Relaxed structures: CsScSSe

In CsScSSe, every Sc atom was replaced by Y or Lu. Each began in the structure of CsScSSe, and the atoms and the lattice relaxed within its symmetry.

CsScSSe (R3m), relaxed in r2SCAN (VASP):
{"group": "R3m", "cell": {"a": 3.956, "c": 24.533}, "sites": [["Cs", "3a", 0, 0, 0.9999], ["S", "3a", 0, 0, 0.4382], ["Sc", "3a", 0, 0, 0.8264], ["Se", "3a", 0, 0, 0.2215]]}

CsScSSe (R3m), relaxed in PBEsol (VASP):
{"group": "R3m", "cell": {"a": 3.904, "c": 24.143}, "sites": [["Cs", "3a", 0, 0, 0], ["S", "3a", 0, 0, 0.4376], ["Sc", "3a", 0, 0, 0.8262], ["Se", "3a", 0, 0, 0.2223]]}

CsScSSe (R3m), relaxed in LDA (GPAW):
{"group": "R3m", "cell": {"a": 3.848, "c": 23.9}, "sites": [["Cs", "3a", 0, 0, 0], ["S", "3a", 0, 0, 0.5626], ["Sc", "3a", 0, 0, 0.1738], ["Se", "3a", 0, 0, 0.7775]]}

CsScSSe (R3m), relaxed in MS-B86bl (VASP):
{"group": "R3m", "cell": {"a": 4.01, "c": 24.699}, "sites": [["Cs", "3a", 0, 0, 0.9999], ["S", "3a", 0, 0, 0.4387], ["Sc", "3a", 0, 0, 0.8264], ["Se", "3a", 0, 0, 0.2211]]}

CsScSSe (R3m), relaxed in HSE06 (VASP):
{"group": "R3m", "cell": {"a": 3.955, "c": 24.422}, "sites": [["Cs", "3a", 0, 0, 0.9998], ["S", "3a", 0, 0, 0.4383], ["Sc", "3a", 0, 0, 0.8265], ["Se", "3a", 0, 0, 0.2216]]}

CsScSSe (R3m), relaxed in BLYP (SIESTA):
{"group": "R3m", "cell": {"a": 4.066, "c": 24.874}, "sites": [["Cs", "3a", 0, 0, 0], ["S", "3a", 0, 0, 0.5612], ["Sc", "3a", 0, 0, 0.1736], ["Se", "3a", 0, 0, 0.7791]]}

CsYSSe (R3m), relaxed in PBEsol (VASP):
{"group": "R3m", "cell": {"a": 4.1, "c": 24.442}, "sites": [["Cs", "3a", 0, 0, 0.9997], ["S", "3a", 0, 0, 0.4349], ["Se", "3a", 0, 0, 0.2252], ["Y", "3a", 0, 0, 0.8263]]}

CsYSSe (R3m), relaxed in MS-B86bl (VASP):
{"group": "R3m", "cell": {"a": 4.201, "c": 25.076}, "sites": [["Cs", "3a", 0, 0, 0.9996], ["S", "3a", 0, 0, 0.4362], ["Se", "3a", 0, 0, 0.2238], ["Y", "3a", 0, 0, 0.8265]]}

CsYSSe (R3m), relaxed in HSE06 (VASP):
{"group": "R3m", "cell": {"a": 4.151, "c": 24.739}, "sites": [["Cs", "3a", 0, 0, 0.9996], ["S", "3a", 0, 0, 0.4356], ["Se", "3a", 0, 0, 0.2244], ["Y", "3a", 0, 0, 0.8265]]}

CsYSSe (R3m), relaxed in BLYP (SIESTA):
{"group": "R3m", "cell": {"a": 4.259, "c": 25.23}, "sites": [["Cs", "3a", 0, 0, 0.0001], ["S", "3a", 0, 0, 0.564], ["Se", "3a", 0, 0, 0.7763], ["Y", "3a", 0, 0, 0.1735]]}

CsLuSSe (R3m), relaxed in PBEsol (VASP):
{"group": "R3m", "cell": {"a": 4.024, "c": 24.37}, "sites": [["Cs", "3a", 0, 0, 0.0003], ["Lu", "3a", 0, 0, 0.1737], ["S", "3a", 0, 0, 0.5642], ["Se", "3a", 0, 0, 0.7757]]}

CsLuSSe (R3m), relaxed in LDA (GPAW):
{"group": "R3m", "cell": {"a": 3.964, "c": 24.089}, "sites": [["Cs", "3a", 0, 0, 0.9997], ["Lu", "3a", 0, 0, 0.8263], ["S", "3a", 0, 0, 0.4354], ["Se", "3a", 0, 0, 0.2246]]}

CsLuSSe (R3m), relaxed in MS-B86bl (VASP):
{"group": "R3m", "cell": {"a": 4.095, "c": 24.908}, "sites": [["Cs", "3a", 0, 0, 0.0004], ["Lu", "3a", 0, 0, 0.1735], ["S", "3a", 0, 0, 0.5629], ["Se", "3a", 0, 0, 0.7771]]}

CsLuSSe (R3m), relaxed in HSE06 (VASP):
{"group": "R3m", "cell": {"a": 4.093, "c": 24.684}, "sites": [["Cs", "3a", 0, 0, 0.9996], ["Lu", "3a", 0, 0, 0.8265], ["S", "3a", 0, 0, 0.4363], ["Se", "3a", 0, 0, 0.2237]]}

CsLuSSe (R3m), relaxed in BLYP (SIESTA):
{"group": "R3m", "cell": {"a": 4.186, "c": 25.137}, "sites": [["Cs", "3a", 0, 0, 0.9999], ["Lu", "3a", 0, 0, 0.8266], ["S", "3a", 0, 0, 0.4368], ["Se", "3a", 0, 0, 0.2228]]}

CsYSSe (R3m), held on the lattice of CsScSSe, relaxed in r2SCAN (VASP):
{"group": "R3m", "cell": {"a": 3.956, "c": 24.532}, "sites": [["Cs", "3a", 0, 0, 0.0005], ["S", "3a", 0, 0, 0.5668], ["Se", "3a", 0, 0, 0.7731], ["Y", "3a", 0, 0, 0.1735]]}

CsYSSe (R3m), held on the lattice of CsScSSe, relaxed in PBEsol (VASP):
{"group": "R3m", "cell": {"a": 3.904, "c": 24.143}, "sites": [["Cs", "3a", 0, 0, 0.9996], ["S", "3a", 0, 0, 0.4324], ["Se", "3a", 0, 0, 0.2278], ["Y", "3a", 0, 0, 0.8264]]}

CsYSSe (R3m), held on the lattice of CsScSSe, relaxed in MS-B86bl (VASP):
{"group": "R3m", "cell": {"a": 4.01, "c": 24.701}, "sites": [["Cs", "3a", 0, 0, 0.0006], ["S", "3a", 0, 0, 0.5662], ["Se", "3a", 0, 0, 0.7737], ["Y", "3a", 0, 0, 0.1735]]}

CsYSSe (R3m), held on the lattice of CsScSSe, relaxed in HSE06 (VASP):
{"group": "R3m", "cell": {"a": 3.955, "c": 24.422}, "sites": [["Cs", "3a", 0, 0, 0.9994], ["S", "3a", 0, 0, 0.4332], ["Se", "3a", 0, 0, 0.2269], ["Y", "3a", 0, 0, 0.8265]]}

CsYSSe (R3m), held on the lattice of CsScSSe, relaxed in BLYP (SIESTA):
{"group": "R3m", "cell": {"a": 4.066, "c": 24.875}, "sites": [["Cs", "3a", 0, 0, 0.0005], ["S", "3a", 0, 0, 0.5662], ["Se", "3a", 0, 0, 0.7739], ["Y", "3a", 0, 0, 0.1734]]}
